Crystal record: La3Ni2Ge2 (Immm)

The starting structure is a calculated one from the Alexandria database (agm005555059).

The geometry is from r2SCAN (our DFT code, 500 eV cutoff) under symmetry constraints. Values from the hybrid HSE06 (our DFT code), PBEsol (our DFT code) and the hybrid HSE03+SOC (our DFT code) follow a separate relaxation.

Computing times, on virtual CPUs of a shared AMD EPYC server
Method | k-points | One run
r2SCAN (our DFT code) | 9×9×9 | 1.9 min on 1 CPU
r2SCAN (VASP) | 9×9×9 | not given
PBEsol (our DFT code) | 9×9×9 | 77 s on 1 CPU
r2SCAN+rVV10 (our DFT code) | 9×9×9 | 93 s on 1 CPU
HSE06 (our DFT code) | 7×7×7 | 51 s on 8 CPUs
HSE03+SOC (our DFT code) | 7×7×7 | 9.5 min on 16 CPUs
One run is the wall time to compute the 7-atom cell from scratch, at fixed geometry with those k-points, plus any analysis of its bands, orbitals and charges, which differs between methods.

The properties listed below are for a state with no moment on Ni. HSE06 tends to make a metal's bands too wide and its moments too large, so a GGA is often nearer to measurement. HSE03+SOC tends to make a metal's bands too wide and its moments too large, so a GGA is often nearer to measurement. HSE03 is the screened hybrid HSE with about the range that was first printed for it, which is shorter than HSE06's. The density of states is a broadened average over interpolated bands, and can be 20% or more from the value at the Fermi level itself.

The crystal is orthorhombic (Immm). Its primitive cell in extended XYZ format, in Å:
7
Lattice="-4.3181 0 0 0 4.3563 0 2.1591 -2.1782 -8.822" pbc="T T T"
Ni -2.159 2.178 -1.196
Ni 0 0 -7.626
Ge 0 2.178 -2.389
Ge -2.159 0 -6.433
La 0 0 0
La 0 2.178 -5.709
La -2.159 0 -3.113

At 0 K, PBEsol finds no imaginary vibration at the zone centre.

Formation energy (eV/atom): r2SCAN gives −0.692, HSE06 gives −0.705, PBEsol gives −0.647
Volume per atom (Å³): r2SCAN gives 23.71, HSE06 gives 23.72, PBEsol gives 22.76, HSE03+SOC gives 23.73
Bulk modulus (GPa): PBEsol gives 72
Density of states at E_F (states/eV per atom): r2SCAN gives 0.76, HSE06 gives 0.51, PBEsol gives 0.92, HSE03+SOC gives 0.63
Shear modulus (GPa): PBEsol gives 20
Debye temperature from elasticity (K): PBEsol gives 201
Highest phonon at Γ (cm⁻¹): HSE06 gives 214, PBEsol gives 225

It has no band gap in r2SCAN, and the states at the Fermi level are mainly La d and Ni d. It has none in HSE06 or HSE03+SOC either.